Relaxed structures: Mn2AlB2

In Mn2AlB2, one Mn atom in 10 was replaced by Fe, Co or Mo. All runs used one cell of 25 atoms, in which the atoms and the lattice relaxed.

Mo substituting for Mn in Mn2AlB2 (Cmmm), 1 in 10, spin-polarized, relaxed in PBEsol:
25
Lattice="2.888 0 5.6962 -1.444 5.5249 -2.8481 -5.7772 0 2.8488" pbc="T T T"
B -2.89 2.263 0.043
B 0.004 2.269 0.009
B -1.429 3.232 0.044
Mn -4.352 1.616 1.433
Mn -1.444 1.572 1.424
Mn -5.779 3.9 1.431
Mn 0.007 3.898 1.395
Mn -2.896 3.898 1.453
B -2.892 2.269 2.84
B 0.002 2.263 2.806
B -1.46 3.232 2.804
B -4.333 3.256 2.849
Al -4.333 5.521 2.849
Al -2.923 0.017 2.895
Al 0.042 0.018 2.89
Mn -4.314 1.616 4.264
Mn -1.447 1.629 4.28
Mn 1.446 1.629 4.265
Mn -2.887 3.9 4.267
Mo 0 3.98 4.272
Al -0.043 0.018 5.654
B -2.889 2.267 5.697
B -4.313 3.246 5.653
B -1.465 3.246 5.74
Al -2.855 0.017 8.498
